Crystal record: K3NaNb4O12 (Im-3m)

This crystal was modelled from KNbO3 (Pm-3m) by replacing 25% of the K by Na in an ordered pattern.

VASP relaxed the cell in HSE06, with PBE PAW potentials (O, Na_pv, K_sv, Nb_sv), a 520 eV cutoff, Gaussian smearing of 0.02 eV, 25% exact exchange screened at 0.2 1/Å, and energies, forces and stresses corrected to twice the k-points along each axis by r2SCAN's change. A copy was also relaxed with r2SCAN (VASP).

Computing times, on virtual CPUs of a shared Intel Xeon server
Method | k-points | One run
HSE06 (VASP) | 3×3×3 | not given
r2SCAN (VASP) | 4×4×4 | not given
mBJ (VASP) | 4×4×4 | not given
TASK (GPAW) | 4×4×4 | 4.4 min on 4 CPUs
MN12-SX (VASP) | 2×2×2 | not given
One run is the wall time to compute the 20-atom cell from scratch, at fixed geometry with those k-points, plus any analysis of its bands, orbitals and charges, which differs between methods. Semilocal runs correct the energies, forces and stresses of HSE06 (VASP) for a coarse k-mesh, and a single run's time leaves them out.

A machine-learned potential finds that this structure, once disturbed, distorts and gains at least 11 meV per atom. The HSE06 k-mesh is coarse, which can put its gap about 0.05 eV off.

Property | HSE06 | r2SCAN
Band gap (eV) | 2.89 | 1.96
Formation energy (eV/atom) | −2.633 | −2.804
Volume per atom (Å³) | 12.49 | 12.65

In HSE06 the gap is nearly direct in this ordered cell; the conduction edge is mainly Nb d.

At 0 K, PBEsol in the program VASP finds it unstable, with imaginary vibration at the zone centre (down to 180i cm⁻¹).

The crystal is cubic (Im-3m). Its primitive cell in extended XYZ format, in Å:
20
Lattice="3.9676 3.9676 3.9676 -3.9676 3.9676 -3.9676 -3.9676 -3.9676 3.9676" pbc="T T T"
O 0 1.975 1.975
O -3.968 1.993 1.993
O -3.968 -1.993 1.993
O -3.968 1.993 -1.993
O -1.993 3.968 -1.993
O -1.975 0 1.975
O -1.993 3.968 1.993
O 1.993 3.968 1.993
O -1.993 -1.993 3.968
O -1.975 1.975 0
O 1.993 1.993 3.968
O -1.993 1.993 3.968
Na 0 0 0
K -3.968 0 0
K 0 0 3.968
K 0 3.968 0
Nb 1.984 1.984 1.984
Nb -1.984 1.984 1.984
Nb -1.984 -1.984 1.984
Nb -1.984 1.984 -1.984